Relaxed structures from a DFT study of interstitial Cr in MgO (Fm-3m)

They can include metastable forms and reference structures, such as a clean host or a free molecule. Learned potentials proposed many of the starting structures, and made any amorphous part.

A periodic cell (CrMg39O39, charge +2, atomic moments summing to 3.5 μB), relaxed in r2SCAN:
79
Lattice="-6.306 4.204 6.306 -6.306 -6.306 4.204 6.306 4.204 6.306" pbc="T T T"
Mg -1.18 -0.834 1.195
O 0.144 0.02 2.139
O -2.205 -2.027 2.188
Cr -2.582 0.272 2.562
Mg -4.178 -4.122 4.228
O -4.232 -2.026 4.234
Mg 0.016 0.026 4.246
O -4.244 2.106 4.243
O -0.031 2.117 4.213
Mg 2.036 2.123 4.171
Mg -2.113 -2.076 4.277
Mg -2.101 2.197 4.322
Mg -4.373 0.03 4.369
O -2.056 0.044 4.381
Mg -6.317 -4.191 6.329
O -4.221 -4.171 6.305
O -6.34 -2.089 6.329
Mg -4.237 -2.081 6.34
O -2.132 -2.07 6.327
O -0.008 0.026 6.336
Mg -0.031 2.128 6.324
O 2.042 2.111 6.309
Mg -6.363 0.005 6.366
O -4.261 0.044 6.37
Mg -2.109 0.033 6.38
Mg -4.188 2.133 6.353
O -2.118 2.136 6.352
O -6.398 2.206 6.413
O -8.415 -2.064 8.424
Mg -6.324 -2.09 8.423
O -4.23 -2.092 8.417
Mg -2.121 -2.088 8.374
Mg -8.44 0.024 8.444
O -6.327 -0.001 8.445
Mg -4.174 -0.03 8.44
O -2.104 0.009 8.436
Mg -0.02 0.06 8.391
O -4.145 2.1 8.449
Mg -2.1 2.111 8.436
O -0.035 2.126 8.44
Mg 2.015 2.116 8.427
Mg -4.156 4.235 8.429
O -2.119 4.223 8.425
Mg -0.086 4.225 8.419
O 1.901 4.24 8.361
Mg -6.06 1.926 8.616
O -2.152 -2.091 10.393
O -10.449 -2.071 10.498
Mg -8.405 -2.063 10.533
O -6.346 -2.085 10.51
Mg -4.262 -2.085 10.497
O -4.228 0.017 10.534
Mg -2.13 0.001 10.526
O -0.011 0.031 10.526
O -8.422 0.05 10.524
O -2.11 2.098 10.55
Mg -0.037 2.119 10.544
O -4.205 4.22 10.54
Mg -2.129 4.18 10.494
O -2.139 6.308 10.468
Mg -0.048 6.336 10.508
Mg -6.338 -0.018 10.562
O -6.303 2.114 10.555
Mg -4.167 2.12 10.57
O -0.068 4.247 10.572
Mg -2.323 6.137 12.391
Mg -8.438 0.029 12.617
O -6.359 0.037 12.635
Mg -4.328 0.087 12.616
Mg -6.341 2.142 12.623
O -4.222 2.124 12.632
Mg -2.116 2.121 12.64
Mg -4.261 4.197 12.638
O -2.139 4.203 12.642
O -2.171 0.023 12.683
O -6.289 2.126 14.674
Mg -4.159 2.13 14.683
O -4.223 4.237 14.742
Mg -6.048 2.304 16.583

A periodic cell (CrMg39O39, charge +3, net moment 3 μB), relaxed in HSE06:
79
Lattice="-6.306 4.204 6.306 -6.306 -6.306 4.204 6.306 4.204 6.306" pbc="T T T"
O -2.145 -2 2.137
O -0.098 0.038 2.132
Cr -2.303 0.194 2.294
Mg 2.011 2.123 4.148
Mg -4.157 -4.111 4.222
O -4.208 -2.054 4.214
O -2.153 0.052 4.179
O -4.219 2.126 4.221
O -0.045 2.114 4.199
Mg -2.121 -2.093 4.26
Mg -4.29 0.029 4.291
Mg -0.002 0.03 4.252
Mg -2.124 2.179 4.284
O -4.239 -4.193 6.298
Mg -6.311 -4.143 6.315
O -6.332 -2.088 6.327
Mg -4.225 -2.081 6.32
O -2.129 -2.076 6.312
Mg -6.322 -0.017 6.327
O -4.218 0.013 6.341
Mg -2.131 0.02 6.349
O -0.049 0.02 6.307
O -6.263 2.058 6.271
Mg -4.19 2.112 6.322
O -2.124 2.114 6.329
Mg -0.046 2.131 6.314
O 2.007 2.109 6.314
O -0.016 4.213 6.34
O 4.16 4.234 6.403
Mg -7.301 3.092 7.297
O -8.416 -2.083 8.421
Mg -6.325 -2.094 8.428
O -4.21 -2.106 8.432
Mg -2.122 -2.091 8.38
Mg -8.43 -0.016 8.434
O -6.319 -0.026 8.446
Mg -4.165 -0.049 8.424
O -2.107 -0.001 8.438
Mg -0.032 0.089 8.363
O -4.176 2.114 8.448
Mg -2.109 2.118 8.42
O -0.018 2.142 8.421
Mg 2.039 2.106 8.433
Mg -4.182 4.228 8.423
O -2.123 4.219 8.417
Mg -0.055 4.215 8.435
O 2.118 4.254 8.455
Mg -6.047 1.846 8.727
Mg 0.257 -1.779 10.258
O -10.483 -2.064 10.521
Mg -8.414 -2.078 10.536
Mg -4.267 -2.084 10.503
O -8.411 0.038 10.515
O -4.224 0.012 10.535
Mg -2.128 0.051 10.502
O -0.013 0.085 10.515
O -2.11 2.107 10.543
Mg -0.014 2.137 10.527
O -4.229 4.223 10.521
Mg -2.114 4.167 10.467
O -0.032 4.221 10.528
O -2.142 6.319 10.484
Mg -0.015 6.313 10.503
Mg -6.333 -0.048 10.594
O -6.314 2.118 10.59
Mg -4.157 2.122 10.589
Mg -2.435 6.058 12.355
Mg -8.435 0.016 12.621
O -6.335 0.007 12.642
Mg -4.29 0.073 12.638
Mg -6.347 2.118 12.636
O -4.217 2.116 12.635
Mg -2.107 2.137 12.634
Mg -4.297 4.166 12.634
O -2.144 4.189 12.63
O -2.155 -0.021 12.653
O -6.322 2.136 14.694
Mg -4.163 2.115 14.684
O -4.224 4.23 14.729

A periodic cell (CrMg39O39, charge +2, net moment 4 μB), relaxed in HSE06:
79
Lattice="-6.306 4.204 6.306 -6.306 -6.306 4.204 6.306 4.204 6.306" pbc="T T T"
Mg -2.1 -0.09 1.985
O -2.114 -2.135 2.086
O -0.031 -0.019 2.094
Cr -2.562 1.846 3.758
O -2.171 -0.022 4.136
Mg -4.264 -4.197 4.178
O -4.218 -2.124 4.183
Mg -2.113 -2.124 4.176
Mg -4.329 -0.088 4.2
Mg -0.012 -0.013 4.182
O -4.402 2.062 4.25
O 0.129 2.083 4.17
Mg 2.143 2.071 4.182
Mg -1.167 2.953 5.128
Mg -4.166 -2.123 6.244
O -0.086 4.106 6.206
Mg -6.289 -4.232 6.262
O -4.202 -4.221 6.276
O -6.302 -2.115 6.259
O -2.109 -2.099 6.266
Mg -6.337 0.017 6.252
O -4.227 -0.019 6.282
Mg -2.128 -0.003 6.293
O -0.008 -0.032 6.291
O -6.349 2.084 6.304
Mg -4.264 2.084 6.32
O 2.157 2.071 6.318
O -4.263 4.195 6.304
Mg 2.12 4.174 6.261
O 4.188 4.17 6.262
O -2.15 2.09 6.412
Mg 0.259 1.893 6.544
Mg -6.059 -1.925 8.193
O -8.508 -2.191 8.32
O -4.15 -2.1 8.368
Mg -2.103 -2.111 8.381
Mg -0.023 -0.064 8.427
Mg -8.442 -0.023 8.368
O -6.329 -0.005 8.37
Mg -4.173 0.032 8.376
O -2.105 -0.009 8.383
Mg -6.328 2.086 8.391
O -4.235 2.093 8.4
Mg -2.125 2.086 8.436
O 0.015 2.077 8.444
Mg 2.145 2.075 8.441
Mg -4.272 4.182 8.443
O -2.138 4.202 8.445
Mg -0.044 4.173 8.413
O 2.066 4.204 8.37
Mg -6.365 -0.002 10.448
O -4.264 -0.043 10.446
Mg -2.112 -0.032 10.439
O -8.448 -0.006 10.477
O -0.01 -0.026 10.479
O -6.339 2.091 10.487
Mg -4.236 2.081 10.478
O -2.13 2.072 10.484
Mg -0.033 2.064 10.496
O -4.222 4.172 10.512
Mg -2.133 4.175 10.5
O -0.053 4.168 10.487
O -2.121 6.287 10.493
Mg -0.083 6.285 10.497
Mg -8.633 -1.933 10.734
Mg -4.371 -0.028 12.446
O -2.055 -0.041 12.435
O -6.37 -0.044 12.547
Mg -2.112 2.077 12.534
Mg -8.432 0.025 12.629
O -4.232 2.026 12.584
Mg -6.342 2.084 12.579
Mg -4.176 4.119 12.587
O -2.115 4.155 12.594
Mg -2.104 6.268 12.588
Mg -0.031 8.381 12.595
O -6.342 2.077 14.683
Mg -4.292 2.084 14.697
O -4.224 4.168 14.685

A periodic cell (CrMg39O39, charge +1, net moment 5 μB), relaxed in HSE06:
79
Lattice="-6.306 4.204 6.306 -6.306 -6.306 4.204 6.306 4.204 6.306" pbc="T T T"
Mg -1.927 -0.16 1.95
O -2.088 -2.143 2.072
O 0.055 -0.016 2.059
Cr -3.163 1.044 3.59
Mg -4.221 -4.232 4.196
O -4.24 -2.219 4.216
Mg -2.07 -2.165 4.194
O -1.859 -0.218 4.163
Mg 0.084 -0.026 4.19
O 0.127 2.138 4.209
Mg 2.138 2.097 4.208
Mg -1.698 2.487 4.441
Mg -4.616 -0.399 4.452
Mg -2.092 -0.001 6.248
Mg -4.216 2.114 6.241
Mg -6.28 -4.222 6.294
O -4.196 -4.223 6.304
O -6.3 -2.099 6.296
O -2.117 -2.107 6.296
O -4.245 -0.035 6.325
O 0.014 0.021 6.298
O -6.327 2.095 6.295
O -2.059 2.142 6.322
O 2.123 2.102 6.316
Mg 2.111 4.198 6.308
O 4.208 4.189 6.283
Mg -4.182 -2.182 6.358
Mg -6.394 0.019 6.357
Mg 0.082 2.094 6.372
O -4.173 -2.09 8.413
Mg -2.103 -2.078 8.393
O -8.37 -1.993 8.409
Mg -6.193 -2.002 8.394
Mg -8.421 0.02 8.402
O -6.292 0.017 8.401
Mg -4.176 0.02 8.391
O -2.11 0.016 8.381
Mg -0.021 0 8.39
Mg -6.258 2.08 8.396
O -4.188 2.102 8.366
Mg -2.109 2.101 8.389
O -0.001 2.099 8.426
Mg 2.111 2.082 8.413
Mg -4.193 4.198 8.381
O -2.109 4.207 8.403
Mg -0.027 4.204 8.402
O 2.063 4.175 8.405
O -10.499 -2.091 10.489
O -6.306 -2.105 10.491
O -8.414 0.003 10.503
Mg -6.327 -0.001 10.475
O -4.21 -0.008 10.482
Mg -2.122 -0.026 10.498
O -0.026 -0.032 10.504
Mg -0.116 1.985 10.497
O -6.252 2.057 10.494
Mg -4.196 2.115 10.465
O -2.134 2.073 10.5
O -4.188 4.201 10.492
Mg -2.14 4.189 10.497
O -0.13 4.167 10.52
O -2.119 6.309 10.499
Mg -0.084 6.335 10.489
O 1.86 6.532 10.467
Mg -8.419 -2.032 10.563
Mg -4.378 0.16 12.457
Mg -8.418 0.004 12.607
O -6.36 0.003 12.573
O -2.07 0.016 12.612
Mg -6.342 2.14 12.595
O -4.215 2.143 12.575
Mg -2.117 2.111 12.602
Mg -4.204 4.207 12.604
O -2.126 4.198 12.606
Mg -2.11 6.28 12.579
O -6.357 2.15 14.689
Mg -4.235 2.172 14.688
O -4.216 4.212 14.705
Mg -6.28 2.094 16.762

A periodic cell (CrMg39O39, net moment 4 μB), relaxed in HSE06:
79
Lattice="-6.306 4.204 6.306 -6.306 -6.306 4.204 6.306 4.204 6.306" pbc="T T T"
Mg -2.016 -0.119 2.016
O -2.098 -2.149 2.098
O 0.038 -0.043 2.1
Cr -3.135 1.743 3.165
Mg -4.212 -4.227 4.173
O -4.217 -2.147 4.222
Mg -2.117 -2.121 4.204
O -2.097 -0.102 4.209
Mg -0.009 -0.009 4.191
Mg 2.144 2.088 4.217
Mg -4.3 -0.118 4.281
O 0.156 2.115 4.26
O -4.47 2.038 4.439
Mg -1.648 2.408 4.649
Mg -6.231 -4.232 6.287
O -4.192 -4.22 6.301
O -6.284 -2.115 6.311
Mg -4.198 -2.128 6.313
O -2.128 -2.103 6.316
Mg -6.334 -0.011 6.299
O -4.212 -0.034 6.333
Mg -2.121 0.005 6.298
O -0.02 0.026 6.299
O -6.367 2.085 6.348
O 2.137 2.074 6.325
O -4.195 4.196 6.313
O 0.006 4.193 6.312
Mg 2.123 4.186 6.314
O 4.205 4.158 6.269
Mg -4.226 2.09 6.358
Mg 0.126 2.085 6.435
O -2.048 2.121 6.454
O -4.177 -2.109 8.407
Mg -2.107 -2.111 8.405
Mg -6.206 -2.035 8.384
Mg -8.431 -0.006 8.374
O -6.307 0.006 8.372
Mg -4.192 -0.002 8.373
O -2.097 -0.014 8.398
Mg 0.012 -0.028 8.403
Mg -6.304 2.079 8.4
O -4.2 2.1 8.394
Mg -2.083 2.092 8.441
O 0.019 2.077 8.445
Mg 2.122 2.064 8.436
O 2.085 4.103 8.398
Mg -4.203 4.197 8.402
O -2.109 4.204 8.43
Mg -0.001 4.185 8.432
O -8.314 -2.003 8.492
Mg -6.426 -0.015 10.39
O -4.261 -0.001 10.369
Mg -2.084 -0.035 10.44
Mg -4.203 2.163 10.428
O -8.447 0.011 10.504
O 0.052 -0.034 10.452
Mg -0.011 2.048 10.52
O -6.31 2.071 10.5
O -2.114 2.08 10.493
O -4.203 4.206 10.486
Mg -2.112 4.172 10.513
O -0.046 4.151 10.515
O -2.116 6.284 10.512
Mg -0.081 6.285 10.523
Mg -8.429 -2.034 10.601
Mg -4.631 0.248 12.194
O -1.843 -0.068 12.357
O -4.3 2.178 12.521
Mg -8.45 0.003 12.617
O -6.455 0.002 12.554
Mg -2.099 2.022 12.604
Mg -6.396 2.174 12.61
Mg -4.204 4.191 12.594
O -2.115 4.158 12.597
Mg -2.108 6.266 12.609
Mg 0.012 8.386 12.59
Mg -4.21 2.028 14.701
O -6.329 2.091 14.691
O -4.202 4.166 14.688

A periodic cell (CrMg39O39, charge -1, net moment 3 μB), relaxed in HSE06:
79
Lattice="-6.306 4.204 6.306 -6.306 -6.306 4.204 6.306 4.204 6.306" pbc="T T T"
Mg -2.024 -0.127 2.025
O -2.097 -2.157 2.09
O 0.056 -0.063 2.095
Cr -3.152 1.733 3.143
Mg -4.205 -4.237 4.163
O -4.227 -2.158 4.229
Mg -2.125 -2.124 4.202
O -2.098 -0.125 4.214
Mg -0.031 0.007 4.189
Mg 2.132 2.093 4.218
Mg -4.286 -0.126 4.276
O 0.133 2.126 4.264
O -4.498 1.912 4.467
Mg -1.708 2.482 4.593
Mg -6.232 -4.243 6.291
O -4.191 -4.219 6.3
O -6.29 -2.13 6.317
Mg -4.2 -2.132 6.315
O -2.135 -2.1 6.325
Mg -6.337 -0.021 6.301
Mg -2.131 0.025 6.279
O -0.052 0.055 6.302
O -6.375 2.085 6.349
O 2.127 2.07 6.319
O 4.204 4.134 6.25
O -4.186 4.188 6.304
O -4.211 -0.058 6.35
Mg -4.223 2.085 6.353
O -2.05 2.137 6.436
Mg 0.098 2.101 6.417
O 0.051 4.202 6.36
Mg 2.13 4.198 6.353
O -4.171 -2.112 8.417
Mg -2.106 -2.114 8.405
Mg -6.186 -2.022 8.407
Mg -8.418 0.007 8.379
O -6.272 0.027 8.373
Mg -4.185 0 8.382
O -2.095 -0.015 8.396
Mg 0.021 -0.035 8.396
Mg -6.301 2.079 8.393
O -4.184 2.105 8.386
Mg -2.071 2.092 8.436
O 0.017 2.07 8.443
Mg 2.118 2.052 8.435
O 2.101 4.057 8.418
Mg -4.199 4.202 8.391
O -2.102 4.205 8.438
Mg 0.035 4.198 8.444
O -8.178 -1.905 8.628
Mg -6.409 -0.013 10.406
O -4.259 0.01 10.382
Mg -2.091 -0.044 10.442
O 0.062 -0.039 10.44
Mg -4.224 2.189 10.405
O -8.445 0.034 10.538
Mg -0.025 2.038 10.526
O -6.342 2.075 10.467
O -2.126 2.065 10.498
O -0.062 4.122 10.52
O -4.203 4.235 10.457
Mg -2.114 4.16 10.523
O -2.118 6.279 10.509
Mg -0.079 6.275 10.516
Mg -8.404 -2.019 10.622
Mg -4.603 0.369 12.223
O -1.811 -0.198 12.328
O -4.428 2.29 12.402
Mg -8.441 0.008 12.624
O -6.442 0.014 12.559
Mg -6.423 2.202 12.594
Mg -4.216 4.214 12.584
O -2.12 4.155 12.601
Mg -2.113 6.262 12.604
Mg 0.016 8.383 12.582
Mg -2.145 1.952 12.653
Mg -4.16 1.963 14.646
O -6.323 2.081 14.685
O -4.195 4.166 14.683

A periodic cell (CrMg39O39, charge +4, net moment 2 μB), relaxed in HSE06:
79
Lattice="-6.306 4.204 6.306 -6.306 -6.306 4.204 6.306 4.204 6.306" pbc="T T T"
Mg -1.685 -0.37 1.696
O -2.087 -2.158 2.1
O 0.101 -0.016 2.093
Cr -3.089 0.958 3.082
O -4.097 1.988 4.078
Mg -4.202 -4.224 4.199
Mg -2.099 -2.188 4.204
O -4.209 -2.144 4.207
O -2.13 0.04 4.173
Mg 0.104 0.003 4.203
O 0.051 2.105 4.198
Mg 2.124 2.093 4.196
Mg -4.543 -0.293 4.519
Mg -1.807 2.404 4.512
O -4.17 4.162 6.244
Mg -6.201 -4.218 6.293
O -4.184 -4.222 6.29
O -6.314 -2.123 6.293
O -2.118 -2.066 6.272
O -0.022 0.029 6.28
O -6.292 2.109 6.285
O 2.123 2.122 6.333
O 0.011 4.193 6.314
Mg -4.186 -2.174 6.356
Mg -6.383 0.01 6.37
O -4.217 0.004 6.356
Mg -2.104 0.012 6.388
Mg -4.192 2.098 6.393
O -2.093 2.105 6.36
Mg 0.075 2.101 6.38
O -8.393 -2.057 8.391
Mg -6.236 -2.053 8.385
O -4.19 -2.109 8.391
Mg -2.095 -2.113 8.369
Mg -8.414 -0.004 8.404
O -6.3 -0.01 8.407
Mg -4.185 -0.014 8.409
O -2.083 -0.01 8.401
Mg 0.006 -0.002 8.396
Mg -6.202 2.013 8.433
Mg 2.108 2.015 8.417
O -4.177 2.088 8.416
Mg -2.09 2.097 8.425
O 0.026 2.114 8.436
Mg -4.165 4.2 8.398
O -2.115 4.193 8.413
Mg -0.095 4.192 8.408
O 2.116 4.233 8.448
Mg -4.205 -2.117 10.416
O -2.092 -2.119 10.419
Mg -2.103 -0.026 10.414
O -8.422 -0.01 10.502
Mg -6.373 -0.026 10.451
O -4.211 -0.014 10.476
O -0.016 -0.047 10.518
Mg -0.07 2.008 10.507
O -6.31 2.11 10.507
O -2.113 2.052 10.531
Mg -4.178 2.16 10.453
O -4.183 4.212 10.509
Mg -2.127 4.188 10.494
O -0.074 4.201 10.517
O -2.118 6.302 10.482
Mg -0.1 6.299 10.487
Mg -8.416 -2.045 10.573
Mg -4.529 0.312 12.333
Mg -2.128 6.223 12.51
O -2.131 -0.072 12.643
Mg -8.433 0.001 12.607
O -6.375 -0.002 12.596
Mg -6.381 2.185 12.594
O -4.202 2.157 12.595
Mg -2.095 2.183 12.594
Mg -4.209 4.222 12.601
O -2.116 4.206 12.607
O -6.261 2.067 14.66
Mg -4.181 2.188 14.677
O -4.211 4.202 14.708
Mg -6.191 2.097 16.687

A periodic cell (CrMg39O39, charge -2, net moment 4 μB), relaxed in HSE06:
79
Lattice="-6.306 4.204 6.306 -6.306 -6.306 4.204 6.306 4.204 6.306" pbc="T T T"
Mg -1.893 -0.381 1.892
O 0.067 -0.069 2.076
Cr -2.739 1.472 2.73
Mg -4.212 -4.222 4.183
O -4.219 -2.138 4.229
Mg -2.136 -2.112 4.227
Mg -0.057 0.017 4.191
Mg 2.102 2.1 4.233
O -2.162 -0.052 4.288
Mg -4.257 -0.05 4.251
O -4.283 2.037 4.276
O 0.066 2.123 4.279
Mg -1.897 2.292 4.584
O 4.232 4.124 6.235
Mg -6.224 -4.219 6.31
O -4.204 -4.215 6.317
O -6.25 -2.058 6.333
Mg -4.21 -2.103 6.32
O -2.138 -2.103 6.327
Mg -6.309 -0.017 6.309
O -4.216 -0.008 6.344
Mg -2.135 -0.004 6.339
O -0.033 0.024 6.316
O -6.325 2.076 6.319
Mg -4.226 2.082 6.321
O 2.116 2.088 6.336
O -4.19 4.182 6.305
O -0.007 4.203 6.336
O -2.092 2.117 6.444
Mg 0.067 2.104 6.398
Mg 2.119 4.216 6.374
Mg -6.259 -2.08 8.415
O -4.192 -2.109 8.433
Mg -2.111 -2.132 8.405
Mg -8.433 -0.031 8.408
O -6.309 -0.017 8.402
Mg -4.209 -0.02 8.405
O -2.111 -0.021 8.411
Mg 0.011 -0.021 8.41
O -8.398 1.964 8.4
Mg -6.248 2.024 8.411
O -4.204 2.085 8.406
Mg -2.103 2.099 8.44
O -0.006 2.08 8.441
Mg 2.086 2.075 8.447
Mg -4.203 4.186 8.41
O -2.122 4.211 8.425
Mg -0.022 4.181 8.444
O -8.379 -2.048 8.483
O 2.026 4.13 8.47
O -4.28 0.025 10.441
Mg -2.111 -0.023 10.426
O 0.059 -0.038 10.448
O -8.443 0.005 10.526
Mg -6.394 -0.009 10.451
O -6.338 2.097 10.506
Mg -4.217 2.149 10.474
Mg -0.024 2.063 10.539
O -2.134 2.151 10.455
O -4.23 4.216 10.505
Mg -2.12 4.191 10.496
O -0.038 4.182 10.529
O -2.123 6.278 10.505
Mg -0.024 6.28 10.522
Mg -8.422 -2.047 10.591
O -1.754 0.33 12.255
Mg -4.596 0.214 12.398
Mg -8.457 0.002 12.627
O -6.454 0.01 12.6
Mg -6.396 2.175 12.611
O -4.289 2.171 12.573
Mg -2.113 2.163 12.613
Mg -4.237 4.204 12.609
O -2.119 4.181 12.6
Mg -2.112 6.219 12.553
Mg -4.189 2.034 14.687
O -6.312 2.077 14.69
O -4.208 4.178 14.699
Mg -6.262 2.092 16.766

A periodic cell (CrMg39O39, charge +6), relaxed in HSE06:
79
Lattice="-6.306 4.204 6.306 -6.306 -6.306 4.204 6.306 4.204 6.306" pbc="T T T"
Mg -1.699 -0.372 1.708
O -2.096 -2.148 2.129
O 0.079 -0.005 2.12
Cr -3.146 1.041 3.143
O -2.209 0.128 4.093
O -4.084 1.992 4.053
Mg -4.198 -4.248 4.196
Mg -2.088 -2.269 4.208
O -4.184 -2.174 4.19
Mg 0.175 -0.001 4.207
O 0.078 2.088 4.166
Mg 2.14 2.09 4.189
Mg -4.592 -0.391 4.557
Mg -1.7 2.458 4.577
O -2.116 -2.05 6.246
O -4.176 4.146 6.235
Mg -6.131 -4.221 6.284
O -4.159 -4.232 6.278
O -6.308 -2.125 6.274
O -4.198 0.029 6.334
O -0.032 0.042 6.262
O -6.29 2.115 6.281
O 0.016 4.173 6.31
Mg -4.162 -2.198 6.357
Mg -6.387 0.042 6.372
Mg -2.104 0.016 6.438
O -2.109 2.09 6.359
Mg 0.105 2.097 6.411
O 2.13 2.142 6.357
Mg -2.13 4.255 6.382
Mg -4.205 2.108 6.455
Mg -6.213 -2.035 8.347
O -8.402 -2.072 8.359
O -4.184 -2.106 8.361
Mg -2.096 -2.114 8.362
Mg -8.408 -0.008 8.398
O -6.299 -0.009 8.398
Mg -4.19 -0.009 8.398
O -2.077 -0.009 8.398
Mg 0.007 -0.009 8.398
Mg -6.212 2.017 8.449
Mg 2.116 1.952 8.423
O -4.183 2.088 8.435
Mg -2.095 2.096 8.433
O 0.044 2.126 8.449
Mg -4.166 4.198 8.403
O -2.134 4.178 8.417
Mg -0.162 4.182 8.406
O 2.219 4.298 8.537
Mg -4.206 -2.126 10.341
O -2.109 -2.108 10.436
Mg -6.387 -0.06 10.424
Mg -2.103 -0.035 10.359
Mg -4.162 2.179 10.44
O -0.032 -0.06 10.533
O -8.416 -0.046 10.494
O -4.198 -0.046 10.462
O -2.117 2.032 10.549
Mg -0.092 1.977 10.504
O -6.309 2.107 10.522
O -4.159 4.214 10.518
Mg -2.126 4.2 10.497
O -0.065 4.223 10.495
O -2.134 6.314 10.481
Mg -0.162 6.309 10.492
Mg -4.592 0.373 12.24
Mg -2.13 6.237 12.515
Mg -8.433 -0.014 12.605
O -6.372 -0.036 12.606
Mg -6.397 2.208 12.598
O -4.182 2.155 12.606
Mg -2.087 2.252 12.587
Mg -4.198 4.23 12.599
O -2.11 4.232 12.607
O -2.206 -0.151 12.704
O -6.262 2.06 14.653
Mg -4.19 2.234 14.678
O -4.215 4.195 14.704
Mg -6.2 2.089 16.69

A periodic cell (CrMg39O39, charge +5, net moment 1 μB), relaxed in HSE06:
79
Lattice="-6.306 4.204 6.306 -6.306 -6.306 4.204 6.306 4.204 6.306" pbc="T T T"
Mg -1.686 -0.336 1.698
O -2.094 -2.13 2.114
O 0.105 -0.011 2.105
Cr -3.146 0.951 3.143
O -2.139 0.104 4.147
O -4.109 1.948 4.081
Mg -4.198 -4.234 4.197
O -4.196 -2.153 4.198
Mg -2.092 -2.217 4.204
Mg 0.146 0.003 4.207
O 0.075 2.1 4.179
Mg 2.139 2.092 4.194
Mg -1.752 2.419 4.523
Mg -4.604 -0.353 4.569
O -4.168 4.154 6.235
Mg -6.163 -4.222 6.287
O -4.172 -4.224 6.283
O -6.313 -2.124 6.285
O -2.115 -2.055 6.259
O -0.02 0.037 6.275
O -6.287 2.107 6.28
O 2.127 2.136 6.345
O 0.015 4.191 6.312
Mg -4.17 -2.185 6.363
Mg -6.398 0.03 6.384
O -4.205 0.014 6.358
Mg -2.097 0.016 6.416
Mg -4.196 2.101 6.421
O -2.096 2.099 6.352
Mg 0.089 2.106 6.391
O -8.4 -2.067 8.37
O -4.19 -2.106 8.378
Mg -2.095 -2.114 8.363
Mg -6.231 -2.044 8.371
Mg -8.41 0.001 8.404
O -6.303 -0.005 8.405
Mg -4.188 -0.008 8.403
O -2.075 -0.007 8.399
Mg 0.012 -0.005 8.394
Mg -6.215 2.026 8.437
Mg 2.111 1.993 8.42
O -4.181 2.09 8.422
Mg -2.095 2.099 8.426
O 0.032 2.121 8.442
Mg -4.158 4.2 8.397
O -2.121 4.187 8.408
Mg -0.132 4.19 8.402
O 2.146 4.29 8.47
Mg -4.206 -2.118 10.375
O -2.098 -2.115 10.415
Mg -6.376 -0.033 10.44
Mg -2.103 -0.035 10.383
Mg -4.172 2.163 10.446
O -0.024 -0.056 10.525
O -8.419 -0.02 10.496
O -4.202 -0.027 10.461
O -2.117 2.035 10.543
Mg -0.089 1.989 10.505
O -6.31 2.117 10.509
O -4.17 4.212 10.514
Mg -2.133 4.194 10.495
O -0.09 4.209 10.504
O -2.122 6.308 10.482
Mg -0.13 6.303 10.489
Mg -8.422 -2.05 10.565
Mg -4.54 0.325 12.288
Mg -2.128 6.239 12.522
Mg -8.433 -0.004 12.603
O -6.37 -0.015 12.599
O -4.19 2.15 12.601
Mg -6.381 2.19 12.591
Mg -2.094 2.216 12.592
Mg -4.204 4.228 12.601
O -2.118 4.22 12.611
O -2.178 -0.183 12.69
O -6.261 2.064 14.654
Mg -4.186 2.21 14.676
O -4.208 4.203 14.707
Mg -6.189 2.088 16.684

A periodic cell (CrMg39O39, charge -2, net moment 4 μB), relaxed in HSE06:
79
Lattice="-6.306 4.204 6.306 -6.306 -6.306 4.204 6.306 4.204 6.306" pbc="T T T"
Mg -2.019 -0.123 2.028
O -2.098 -2.158 2.091
O 0.059 -0.061 2.094
Cr -3.169 1.717 3.13
Mg -4.204 -4.242 4.161
O -4.224 -2.159 4.23
Mg -2.126 -2.122 4.199
O -2.088 -0.117 4.223
Mg -0.024 0.006 4.191
Mg 2.138 2.095 4.217
Mg -4.284 -0.125 4.277
O 0.135 2.124 4.257
O -4.495 1.909 4.479
Mg -1.71 2.447 4.588
Mg -6.228 -4.242 6.285
O -4.192 -4.218 6.298
O -6.289 -2.134 6.32
Mg -4.202 -2.132 6.315
O -2.138 -2.1 6.321
O -4.209 -0.06 6.35
Mg -6.338 -0.027 6.302
Mg -2.128 0.023 6.287
O -0.052 0.059 6.305
O 2.13 2.072 6.316
O 4.205 4.142 6.254
O -4.184 4.182 6.307
O -6.372 2.082 6.351
Mg -4.225 2.082 6.358
O -2.054 2.131 6.436
Mg 0.1 2.104 6.418
O 0.049 4.204 6.36
Mg 2.128 4.203 6.36
O -4.173 -2.112 8.419
Mg -2.107 -2.115 8.406
Mg -6.191 -2.03 8.411
Mg -8.417 -0.005 8.382
O -6.274 0.024 8.376
Mg -4.186 -0.003 8.38
O -2.095 -0.016 8.397
Mg 0.026 -0.035 8.399
Mg -6.307 2.079 8.391
O -4.189 2.104 8.385
Mg -2.073 2.091 8.438
O 0.01 2.068 8.444
Mg 2.115 2.052 8.435
O 2.105 4.043 8.42
Mg -4.195 4.204 8.391
O -2.097 4.202 8.438
Mg 0.043 4.2 8.443
O -8.179 -1.927 8.625
Mg -6.411 -0.013 10.407
O -4.257 0.019 10.377
Mg -2.091 -0.04 10.447
O 0.062 -0.039 10.441
Mg -4.225 2.2 10.397
O -8.443 0.029 10.535
Mg -0.027 2.041 10.528
O -6.35 2.078 10.46
O -2.129 2.067 10.5
O -0.058 4.127 10.519
O -4.203 4.241 10.454
Mg -2.111 4.16 10.525
O -2.113 6.282 10.51
Mg -0.072 6.277 10.519
Mg -8.401 -2.029 10.617
Mg -4.62 0.404 12.208
O -1.801 -0.191 12.333
O -4.451 2.312 12.38
Mg -8.444 0.004 12.623
O -6.448 0.019 12.563
Mg -6.431 2.21 12.592
Mg -4.213 4.217 12.588
O -2.118 4.161 12.604
Mg -2.108 6.267 12.605
Mg 0.019 8.382 12.579
Mg -2.149 1.948 12.661
Mg -4.156 1.957 14.643
O -6.324 2.081 14.682
O -4.191 4.17 14.685
